Relaxed structures: Nb2AuC

Films of Nb2AuC with (11-20) faces were cut to different thicknesses. Each has the bulk's composition, and bare surfaces. Indices refer to the conventional cell of the ordered crystal (R3m). The in-plane lattice was held at the bulk's, and all atoms relaxed.

Nb2AuC (R3m), relaxed in PBEsol:
{"group": "R3m", "cell": {"a": 3.119, "c": 20.803}, "sites": [["Au", "3a", 0, 0, 0.442], ["C", "3a", 0, 0, 0.6099], ["Nb", "3a", 0, 0, 0.0005], ["Nb", "3a", 0, 0, 0.219]]}

The (11-20) surface of Nb2AuC (R3m), 4.7 Å film, relaxed in r2SCAN:
12
Lattice="7.1973 -0.0069 0 -1.3735 5.2802 0 0 0 16.1211" pbc="T T F"
Au 4.882 0.239 6.353
C -0.037 4.682 6.563
Nb 2.284 1.273 6.772
Nb 6.314 2.764 6.776
Nb 7.137 0.061 8.061
C 0.721 2.074 8.061
Au 3.932 3.17 8.061
Nb 1.391 4.114 8.061
Nb 2.284 1.273 9.349
Nb 6.314 2.764 9.346
C -0.037 4.682 9.558
Au 4.882 0.239 9.768

The (11-20) surface of Nb2AuC (R3m), 4.7 Å film, relaxed in PBEsol:
12
Lattice="7.1643 0.0029 0 -1.3601 5.2285 0 0 0 16.1211" pbc="T T F"
Au 4.827 0.236 6.436
C -0.018 4.641 6.57
Nb 2.243 1.287 6.758
Nb 6.314 2.74 6.771
Nb 7.108 0.069 8.061
C 0.725 2.064 8.061
Au 3.944 3.102 8.061
Nb 1.411 4.089 8.061
Nb 2.243 1.287 9.363
Nb 6.314 2.74 9.35
C -0.018 4.641 9.551
Au 4.827 0.236 9.685

The (11-20) surface of Nb2AuC (R3m), 6.2 Å film, relaxed in r2SCAN:
16
Lattice="7.1973 -0.0069 0 -1.3735 5.2802 0 0 0 17.6816" pbc="T T F"
Nb 1.991 1.265 6.525
Nb -0.54 2.636 6.525
C 0.039 4.591 6.57
Au 4.673 0.664 7.333
Au 3.976 3.23 7.333
C 0.726 1.95 8.06
Nb 1.439 4.011 8.121
Nb 5.836 5.163 8.121
Nb 2.126 1.371 9.561
Nb 6.523 2.523 9.561
C 0.039 4.591 9.622
Au 4.663 0.59 10.349
Au 3.986 3.304 10.349
C 0.726 1.95 11.112
Nb 1.305 3.905 11.156
Nb -1.227 5.276 11.156

The (11-20) surface of Nb2AuC (R3m), 6.2 Å film, relaxed in PBEsol:
16
Lattice="7.1643 0.0029 0 -1.3601 5.2285 0 0 0 17.6816" pbc="T T F"
Nb 1.993 1.266 6.546
Nb -0.543 2.601 6.546
C 0.045 4.547 6.581
Au 4.649 0.661 7.358
Au 3.966 3.208 7.358
C 0.725 1.933 8.066
Nb 1.437 3.976 8.125
Nb 5.817 5.122 8.125
Nb 2.117 1.362 9.556
Nb 6.497 2.508 9.556
C 0.045 4.547 9.616
Au 4.646 0.594 10.323
Au 3.969 3.275 10.323
C 0.725 1.933 11.101
Nb 1.313 3.88 11.135
Nb -1.223 5.215 11.135

The (11-20) surface of Nb2AuC (R3m), 7.8 Å film, relaxed in r2SCAN:
20
Lattice="7.1973 -0.0069 0 -1.3735 5.2802 0 0 0 19.2422" pbc="T T F"
Nb -0.593 2.703 6.542
C 0.013 4.669 6.531
Au 4.778 0.471 6.601
Nb 2.011 1.342 6.555
Au 4.056 2.998 7.916
Nb 5.785 5.235 8.04
C 0.687 2.022 8.067
Nb 1.435 4.08 8.066
Au 4.733 0.366 9.621
Nb 2.046 1.459 9.621
Nb -0.664 2.602 9.621
C -0.019 4.673 9.621
C 0.687 2.022 11.176
Nb 1.435 4.08 11.176
Nb 5.785 5.235 11.202
Au 4.056 2.998 11.326
Au 4.778 0.471 12.641
Nb 2.011 1.342 12.687
Nb -0.593 2.703 12.7
C 0.013 4.669 12.711

The (11-20) surface of Nb2AuC (R3m), 7.8 Å film, relaxed in PBEsol:
20
Lattice="7.1643 0.0029 0 -1.3601 5.2285 0 0 0 19.2422" pbc="T T F"
C 0.009 4.627 6.531
Nb 2.013 1.334 6.56
Nb -0.614 2.669 6.585
Au 4.717 0.493 6.751
Au 4.045 2.988 8.014
C 0.708 2.001 8.071
Nb 1.426 4.043 8.059
Nb 5.781 5.196 8.052
Au 4.728 0.326 9.621
Nb 2.056 1.445 9.621
Nb -0.644 2.569 9.621
C 0.012 4.623 9.621
C 0.708 2.001 11.171
Au 4.045 2.988 11.228
Nb 1.426 4.043 11.184
Nb 5.781 5.196 11.19
Au 4.717 0.493 12.491
Nb 2.013 1.334 12.682
Nb -0.614 2.669 12.657
C 0.009 4.627 12.711

The (11-20) surface of Nb2AuC (R3m), 9.4 Å film, relaxed in r2SCAN:
24
Lattice="7.1973 -0.0069 0 -1.3735 5.2802 0 0 0 20.8027" pbc="T T F"
Nb 2.005 1.312 6.505
Nb -0.596 2.685 6.541
C 0.015 4.654 6.5
Au 4.684 0.681 7.116
Au 3.989 3.183 7.885
C 0.731 2.014 8.034
Nb 1.41 4.071 8.048
Nb 5.814 5.244 8.021
Nb 2.1 1.398 9.55
Nb -0.646 2.576 9.558
C -0.001 4.627 9.642
Au 4.793 0.183 9.883
Au 4.106 2.823 10.92
C 0.686 1.987 11.161
Nb -1.333 5.216 11.244
Nb 1.413 4.038 11.252
Nb 2.097 1.431 12.755
Nb 6.501 2.604 12.782
C 0.045 4.654 12.769
Au 4.676 0.543 12.917
Au 3.997 3.321 13.687
Nb 0.091 0.045 14.262
C 0.702 2.014 14.302
Nb 1.318 3.952 14.298

The (11-20) surface of Nb2AuC (R3m), 9.4 Å film, relaxed in PBEsol:
24
Lattice="7.1643 0.0029 0 -1.3601 5.2285 0 0 0 20.8027" pbc="T T F"
Nb 2.007 1.317 6.535
C 0.016 4.618 6.516
Nb -0.617 2.662 6.583
Au 4.654 0.666 7.145
C 0.729 1.998 8.048
Au 3.986 3.152 7.958
Nb 5.801 5.202 8.045
Nb 1.405 4.035 8.055
Nb 2.094 1.393 9.557
Nb -0.64 2.552 9.568
C 0.02 4.586 9.645
Au 4.775 0.174 9.877
Au 4.095 2.788 10.926
C 0.7 1.972 11.157
Nb 1.414 4.007 11.246
Nb -1.32 5.167 11.235
Nb 2.085 1.42 12.748
Au 4.666 0.538 12.845
Nb 6.481 2.588 12.758
C 0.049 4.612 12.754
Au 3.974 3.28 13.657
Nb 0.063 0.047 14.219
C 0.696 2.004 14.287
Nb 1.326 3.931 14.268
